Relaxed structures: MnFeZrGe2

Biaxial strain was applied to MnFeZrGe2 in the (110) plane. Positive strain is tensile. The atoms and the rest of the lattice relaxed, so that the only stress is the imposed one.

MnFeZrGe2 (I-4m2), spin-polarized, relaxed in PBEsol (VASP):
{"group": "I-4m2", "cell": {"a": 3.745, "c": 10.535}, "sites": [["Fe", "2d", 0, 0.5, 0.75], ["Ge", "4e", 0, 0, 0.3851], ["Mn", "2c", 0, 0.5, 0.25], ["Zr", "2a", 0, 0, 0]]}

MnFeZrGe2 (I-4m2), +1% biaxial strain in the (110) plane, spin-polarized, relaxed in PBEsol (VASP):
{"group": "F222", "cell": {"a": 5.258, "b": 5.349, "c": 10.64}, "sites": [["Fe", "4d", 0.25, 0.25, 0.75], ["Ge", "8g", 0, 0, 0.3853], ["Mn", "4c", 0.25, 0.25, 0.25], ["Zr", "4a", 0, 0, 0]]}

MnFeZrGe2 (I-4m2), +2% biaxial strain in the (110) plane, spin-polarized, relaxed in PBEsol (VASP):
{"group": "F222", "cell": {"a": 5.225, "b": 5.402, "c": 10.746}, "sites": [["Fe", "4d", 0.25, 0.25, 0.75], ["Ge", "8g", 0, 0, 0.3856], ["Mn", "4c", 0.25, 0.25, 0.25], ["Zr", "4a", 0, 0, 0]]}

MnFeZrGe2 (I-4m2), +3% biaxial strain in the (110) plane, spin-polarized, relaxed in PBEsol (VASP):
{"group": "F222", "cell": {"a": 5.194, "b": 5.455, "c": 10.851}, "sites": [["Fe", "4d", 0.25, 0.25, 0.75], ["Ge", "8g", 0, 0, 0.3858], ["Mn", "4c", 0.25, 0.25, 0.25], ["Zr", "4a", 0, 0, 0]]}

MnFeZrGe2 (I-4m2), +3% biaxial strain in the (110) plane, other dimensions held, spin-polarized, relaxed in PBEsol (VASP):
{"group": "F222", "cell": {"a": 5.296, "b": 5.455, "c": 10.851}, "sites": [["Fe", "4d", 0.25, 0.25, 0.75], ["Ge", "8g", 0, 0, 0.3853], ["Mn", "4c", 0.25, 0.25, 0.25], ["Zr", "4a", 0, 0, 0]]}
